Relaxed structures: Cu2SiTe3

Films of Cu2SiTe3 with (010) faces were cut to different thicknesses. Each has the bulk's composition, and bare surfaces. Indices refer to the conventional cell of the ordered crystal (Cc). The in-plane lattice was held at the bulk's, and all atoms relaxed.

Cu2SiTe3 (Cc), relaxed in PBEsol:
{"group": "Cc", "cell": {"a": 7.169, "b": 12.482, "c": 7.198, "beta": 109.06}, "sites": [["Cu", "4a", 0.0127, 0.2536, 0.5034], ["Cu", "4a", 0.4988, 0.4155, 0.4981], ["Si", "4a", 0.0208, 0.4146, 0.0182], ["Te", "4a", 0.3776, 0.0847, 0.1315], ["Te", "4a", 0.385, 0.2496, 0.6329], ["Te", "4a", 0.3925, 0.4147, 0.126]]}

The (010) surface of Cu2SiTe3 (Cc), 6.2 Å film, relaxed in PBEsol:
12
Lattice="7.1977 0 0 -2.3405 6.7761 0 0 0 17.1316" pbc="T T F"
Te 2.151 0.795 6.137
Te 4.736 3.994 6.383
Si 2.697 2.897 7.372
Cu -2.015 6.295 7.414
Cu 3.375 0.537 8.388
Te 1.114 4.541 8.502
Te 5.883 1.153 8.629
Cu 5.804 3.925 8.744
Cu 2.754 2.907 9.718
Si -2.072 6.285 9.759
Te 2.308 0.606 10.748
Te 4.58 4.183 10.995

The (010) surface of Cu2SiTe3 (Cc), 12.5 Å film, relaxed in PBEsol:
24
Lattice="7.1977 0 0 -2.3405 6.7761 0 0 0 23.3729" pbc="T T F"
Te 4.814 4.395 6.419
Te 2.653 1.012 6.482
Cu -1.715 6.635 7.369
Si 3.047 3.172 7.713
Te 0.814 4.087 8.398
Te 5.779 0.679 8.635
Cu 5.472 3.196 8.569
Cu 1.029 6.542 8.568
Cu 2.496 3.465 10.213
Te 2.244 0.864 10.575
Si 4.664 6.687 10.691
Te 4.874 4.16 10.867
Te 1.275 4.16 12.505
Si 1.066 6.687 12.682
Te 5.843 0.865 12.798
Cu -1.102 3.465 13.16
Te 2.18 0.678 14.738
Cu 1.874 3.196 14.804
Cu 4.628 6.542 14.804
Te 4.413 4.087 14.975
Si -0.552 3.172 15.66
Cu 1.884 6.635 16.004
Te 6.252 1.012 16.891
Te 1.215 4.395 16.954

The (010) surface of Cu2SiTe3 (Cc), 18.7 Å film, relaxed in PBEsol:
36
Lattice="7.1977 0 0 -2.3405 6.7761 0 0 0 29.6142" pbc="T T F"
Te 4.738 4.411 6.3
Te 2.648 0.933 6.535
Cu -1.796 6.621 7.322
Si 3.032 3.156 7.65
Cu 5.494 3.219 8.405
Te 0.835 4.079 8.418
Cu 1.082 6.531 8.647
Te 5.8 0.716 8.686
Cu 2.462 3.463 10.256
Te 2.316 0.857 10.664
Te 4.859 4.19 10.686
Si 4.716 6.715 10.728
Te 1.306 4.111 12.569
Cu -1.119 3.397 12.759
Si 1.149 6.635 12.753
Te 5.928 0.844 12.885
Cu 2.417 3.3 14.706
Te 2.362 0.776 14.812
Te 4.791 4.164 14.802
Cu 4.845 6.689 14.908
Te 1.159 4.232 16.729
Cu 3.65 0.009 16.855
Si 5.918 3.247 16.861
Te 6.075 0.723 17.045
Te 2.43 0.802 18.928
Si 2.287 3.327 18.886
Te 4.745 4.245 18.951
Cu 0.034 0.075 19.358
Te 1.03 4.104 20.928
Cu 5.852 3.143 20.968
Te 5.604 0.691 21.196
Cu 0.725 6.607 21.209
Si -1.737 6.544 21.964
Cu 2.973 3.233 22.292
Te 5.077 4.321 23.079
Te 2.309 1.023 23.314
